Relaxed structures: CdHgS2

In CdHgS2, one Hg atom in 7 was replaced by Al, Cu or Zn. All runs used one cell of 28 atoms, in which the atoms and the lattice relaxed.

CdHgS2 (R3m), relaxed in optB88-vdW (SIESTA):
{"group": "R3m", "cell": {"a": 4.198, "c": 20.253}, "sites": [["Cd", "3a", 0, 0, 0.5008], ["Hg", "3a", 0, 0, 0.0011], ["S", "3a", 0, 0, 0.3746], ["S", "3a", 0, 0, 0.8735]]}

Al substituting for Hg in CdHgS2 (R3m), 1 in 7, relaxed in r2SCAN (VASP):
{"group": "R3", "cell": {"a": 11.054, "c": 20.302}, "sites": [["Al", "3a", 0, 0, 0.0007], ["Cd", "3a", 0, 0, 0.5002], ["Cd", "9b", 0.0476, 0.8154, 0.1647], ["Cd", "9b", 0.1452, 0.4288, 0.5035], ["Hg", "9b", 0.0532, 0.8132, 0.6651], ["Hg", "9b", 0.1387, 0.4275, 0.0014], ["S", "3a", 0, 0, 0.3746], ["S", "3a", 0, 0, 0.8878], ["S", "9b", 0.042, 0.804, 0.5383], ["S", "9b", 0.0425, 0.83, 0.0371], ["S", "9b", 0.1424, 0.4265, 0.874], ["S", "9b", 0.1493, 0.4305, 0.3781]]}

Al substituting for Hg in CdHgS2 (R3m), 1 in 7, relaxed in PBEsol (VASP):
{"group": "R3", "cell": {"a": 10.956, "c": 20.158}, "sites": [["Al", "3a", 0, 0, 0.0008], ["Cd", "3a", 0, 0, 0.5001], ["Cd", "9b", 0.0477, 0.8151, 0.1649], ["Cd", "9b", 0.1451, 0.4287, 0.5032], ["Hg", "9b", 0.0535, 0.8132, 0.6652], ["Hg", "9b", 0.1388, 0.4276, 0.0011], ["S", "3a", 0, 0, 0.3747], ["S", "3a", 0, 0, 0.8868], ["S", "9b", 0.0423, 0.8043, 0.5387], ["S", "9b", 0.0431, 0.8279, 0.0375], ["S", "9b", 0.1425, 0.4265, 0.8741], ["S", "9b", 0.1491, 0.4303, 0.3779]]}

Al substituting for Hg in CdHgS2 (R3m), 1 in 7, relaxed in optB88-vdW (SIESTA):
{"group": "R3", "cell": {"a": 11.058, "c": 20.279}, "sites": [["Al", "3a", 0, 0, 0.9982], ["Cd", "3a", 0, 0, 0.5009], ["Cd", "9b", 0.0495, 0.237, 0.1658], ["Cd", "9b", 0.1487, 0.7142, 0.4993], ["Hg", "9b", 0.0463, 0.2415, 0.6639], ["Hg", "9b", 0.1505, 0.7303, 0.0021], ["S", "3a", 0, 0, 0.1133], ["S", "3a", 0, 0, 0.6268], ["S", "9b", 0.0497, 0.2421, 0.792], ["S", "9b", 0.0591, 0.2371, 0.2907], ["S", "9b", 0.1387, 0.71, 0.1287], ["S", "9b", 0.1599, 0.71, 0.6277]]}

Cu substituting for Hg in CdHgS2 (R3m), 1 in 7, spin-polarized, relaxed in r2SCAN (VASP):
{"group": "R3", "cell": {"a": 10.947, "c": 20.292}, "sites": [["Cd", "3a", 0, 0, 0.4998], ["Cd", "9b", 0.0467, 0.2315, 0.1647], ["Cd", "9b", 0.1459, 0.7137, 0.502], ["Cu", "3a", 0, 0, 0.0008], ["Hg", "9b", 0.0572, 0.2467, 0.6649], ["Hg", "9b", 0.1392, 0.7185, 0.0006], ["S", "3a", 0, 0, 0.1153], ["S", "3a", 0, 0, 0.6257], ["S", "9b", 0.0482, 0.2398, 0.7919], ["S", "9b", 0.0509, 0.2383, 0.2906], ["S", "9b", 0.1399, 0.7123, 0.1272], ["S", "9b", 0.1611, 0.7077, 0.6276]]}

Cu substituting for Hg in CdHgS2 (R3m), 1 in 7, spin-polarized, relaxed in PBEsol (VASP):
{"group": "R3", "cell": {"a": 10.854, "c": 20.105}, "sites": [["Cd", "3a", 0, 0, 0.4998], ["Cd", "9b", 0.0464, 0.2311, 0.1647], ["Cd", "9b", 0.1455, 0.7137, 0.5024], ["Cu", "3a", 0, 0, 0.0003], ["Hg", "9b", 0.0566, 0.2463, 0.6649], ["Hg", "9b", 0.1384, 0.718, 0.0002], ["S", "3a", 0, 0, 0.1145], ["S", "3a", 0, 0, 0.6257], ["S", "9b", 0.0481, 0.2395, 0.792], ["S", "9b", 0.0504, 0.2379, 0.2907], ["S", "9b", 0.1401, 0.7125, 0.127], ["S", "9b", 0.1613, 0.7082, 0.628]]}

Cu substituting for Hg in CdHgS2 (R3m), 1 in 7, spin-polarized, relaxed in optB88-vdW (SIESTA):
{"group": "R3", "cell": {"a": 10.98, "c": 20.164}, "sites": [["Cd", "3a", 0, 0, 0.4997], ["Cd", "9b", 0.0462, 0.8129, 0.1657], ["Cd", "9b", 0.1485, 0.4353, 0.501], ["Cu", "3a", 0, 0, 0.9996], ["Hg", "9b", 0.0564, 0.8087, 0.6663], ["Hg", "9b", 0.1437, 0.4192, 0.0039], ["S", "3a", 0, 0, 0.3731], ["S", "3a", 0, 0, 0.8842], ["S", "9b", 0.0407, 0.8263, 0.0392], ["S", "9b", 0.0458, 0.8068, 0.5386], ["S", "9b", 0.1406, 0.4261, 0.8752], ["S", "9b", 0.1483, 0.4278, 0.3746]]}

Zn substituting for Hg in CdHgS2 (R3m), 1 in 7, relaxed in r2SCAN (VASP):
{"group": "R3", "cell": {"a": 10.991, "c": 20.301}, "sites": [["Cd", "3a", 0, 0, 0.4999], ["Cd", "9b", 0.0477, 0.2344, 0.1643], ["Cd", "9b", 0.1459, 0.7138, 0.5016], ["Hg", "9b", 0.0516, 0.2432, 0.6655], ["Hg", "9b", 0.1417, 0.7185, 0.0009], ["S", "3a", 0, 0, 0.1163], ["S", "3a", 0, 0, 0.6254], ["S", "9b", 0.0481, 0.2393, 0.7923], ["S", "9b", 0.0507, 0.2372, 0.2899], ["S", "9b", 0.1399, 0.7116, 0.1273], ["S", "9b", 0.1572, 0.71, 0.6275], ["Zn", "3a", 0, 0, 0.0005]]}

Zn substituting for Hg in CdHgS2 (R3m), 1 in 7, relaxed in PBEsol (VASP):
{"group": "R3", "cell": {"a": 10.899, "c": 20.14}, "sites": [["Cd", "3a", 0, 0, 0.4999], ["Cd", "9b", 0.0478, 0.2347, 0.1644], ["Cd", "9b", 0.1458, 0.7138, 0.5017], ["Hg", "9b", 0.0512, 0.2428, 0.6656], ["Hg", "9b", 0.1418, 0.7186, 0.0007], ["S", "3a", 0, 0, 0.1166], ["S", "3a", 0, 0, 0.6254], ["S", "9b", 0.0481, 0.2393, 0.7922], ["S", "9b", 0.0507, 0.2373, 0.29], ["S", "9b", 0.1399, 0.7116, 0.127], ["S", "9b", 0.1568, 0.7103, 0.6275], ["Zn", "3a", 0, 0, 0.0006]]}

Zn substituting for Hg in CdHgS2 (R3m), 1 in 7, relaxed in optB88-vdW (SIESTA):
{"group": "R3", "cell": {"a": 11.024, "c": 20.163}, "sites": [["Cd", "3a", 0, 0, 0.4999], ["Cd", "9b", 0.0479, 0.2351, 0.1649], ["Cd", "9b", 0.1462, 0.7134, 0.501], ["Hg", "9b", 0.052, 0.2434, 0.6638], ["Hg", "9b", 0.1438, 0.7218, 0], ["S", "3a", 0, 0, 0.1174], ["S", "3a", 0, 0, 0.6263], ["S", "9b", 0.048, 0.2398, 0.7922], ["S", "9b", 0.053, 0.238, 0.2912], ["S", "9b", 0.1398, 0.7114, 0.1277], ["S", "9b", 0.1564, 0.7098, 0.6279], ["Zn", "3a", 0, 0, 0.0002]]}
